Crystal record: TiRhAg2Al8 (P422)

TiRhAg2Al8 was modelled from TiRhCu2Al8 (P422; itself made from Al2Cu by substitution) by replacing Cu by Ag.

Method
Structure relaxed by r2SCAN in our DFT code. Also run on that structure: the hybrid HSE06 (our DFT code). Relaxed separately: PBEsol (our DFT code).

Computing times, on virtual CPUs of a shared AMD EPYC server
Method | k-points | One run
r2SCAN (our DFT code) | 5×5×7 | 49 s on 1 CPU
PBEsol (our DFT code) | 5×5×7 | 29 s on 1 CPU
MS0 (VASP) | 5×5×7 | not given
r2SCAN+D3(BJ)-ATM (our DFT code) | 5×5×7 | 37 s on 1 CPU
HSE06 (our DFT code) | 5×5×7 | 67 s on 6 CPUs
HSE12s (our DFT code) | 5×5×7 | 50 s on 6 CPUs
PBEsol+DMFT (w2dynamics) | 8×6×6 | not given
One run is the wall time to compute the 12-atom cell from scratch, at fixed geometry with those k-points, plus any analysis of its bands, orbitals and charges, which differs between methods. DMFT's k-points and times are for primitive cells, which can have fewer atoms, and one run covers its bands and all the iterations of its loop.

A machine-learned potential finds that this structure, once disturbed, distorts and gains at least 89 meV per atom. HSE06 tends to make a metal's bands too wide and its moments too large, so a GGA is often nearer to measurement. The density of states is a broadened average over interpolated bands, and can be 20% or more from the value at the Fermi level itself. The k-mesh alone can make changes of about 3% in the density of states, so its trend here is hardly resolved.

Structure
The crystal is tetragonal (P422). Its primitive cell in extended XYZ format, in Å:
12
Lattice="6.2733 0 0 0 6.2733 0 0 0 5.1974" pbc="T T T"
Al 1.027 2.203 3.803
Al 4.07 1.027 3.803
Al 5.246 2.203 1.394
Al 2.203 1.027 1.394
Al 4.07 5.246 1.394
Al 1.027 4.07 1.394
Al 2.203 5.246 3.803
Al 5.246 4.07 3.803
Ti 3.137 3.137 0
Ag 0 0 2.599
Ag 0 0 0
Rh 3.137 3.137 2.599

Properties
Property | Method and value
Formation energy (eV/atom) | r2SCAN gives −0.116, PBEsol gives −0.165
Volume per atom (Å³) | r2SCAN gives 17.05, PBEsol gives 16.88
Density of states within 0.4 eV of E_F (states/eV per atom) | r2SCAN gives 0.42, HSE06 gives 0.35, PBEsol gives 0.45
Highest phonon at Γ (cm⁻¹) | PBEsol gives 347

It has no band gap in r2SCAN, and the states at the Fermi level are mainly Al p and Ti d. It has none in HSE06 or HSE12s either. Dynamical mean-field theory (PBEsol+DMFT in w2dynamics; U = 4.5 eV and J = 0.67 eV on Rh d; U = 3.7 eV and J = 0.57 eV on Ti d) describes the paramagnet at 600 K. Such results depend on U and J. The paramagnet is a Fermi liquid. It has a mass enhancement of 1.1 and no large unscreened d moment.

Stability
At 0 K, PBEsol finds it unstable, with imaginary vibration at the zone centre (down to 34i cm⁻¹).